Relaxed structures: CrTe

In CrTe, every Cr atom was replaced by Fe or Co. Each began in the structure of CrTe, and the atoms and the lattice relaxed within its symmetry.

CrTe (P63/mmc), spin-polarized, relaxed in LAK (VASP):
{"group": "P6_3/mmc", "cell": {"a": 4.204, "c": 6.521}, "sites": [["Cr", "2a", 0, 0, 0], ["Te", "2d", "1/3", "2/3", 0.75]]}

CoTe (P63/mmc), relaxed in r2SCAN (VASP):
{"group": "P6_3/mmc", "cell": {"a": 3.863, "c": 5.324}, "sites": [["Co", "2a", 0, 0, 0], ["Te", "2d", "1/3", "2/3", 0.75]]}

CoTe (P63/mmc), relaxed in LAK (VASP):
{"group": "P6_3/mmc", "cell": {"a": 3.91, "c": 5.558}, "sites": [["Co", "2a", 0, 0, 0], ["Te", "2d", "1/3", "2/3", 0.75]]}

CoTe (P63/mmc), held on the lattice of CrTe, spin-polarized, relaxed in r2SCAN (VASP):
{"group": "P6_3/mmc", "cell": {"a": 4.13, "c": 6.439}, "sites": [["Co", "2a", 0, 0, 0], ["Te", "2d", "1/3", "2/3", 0.75]]}

CoTe (P63/mmc), held on the lattice of CrTe, spin-polarized, relaxed in PBEsol (VASP):
{"group": "P6_3/mmc", "cell": {"a": 4.042, "c": 5.95}, "sites": [["Co", "2a", 0, 0, 0], ["Te", "2d", "1/3", "2/3", 0.75]]}

CoTe (P63/mmc), held on the lattice of CrTe, spin-polarized, relaxed in LAK (VASP):
{"group": "P6_3/mmc", "cell": {"a": 4.204, "c": 6.524}, "sites": [["Co", "2a", 0, 0, 0], ["Te", "2d", "1/3", "2/3", 0.75]]}
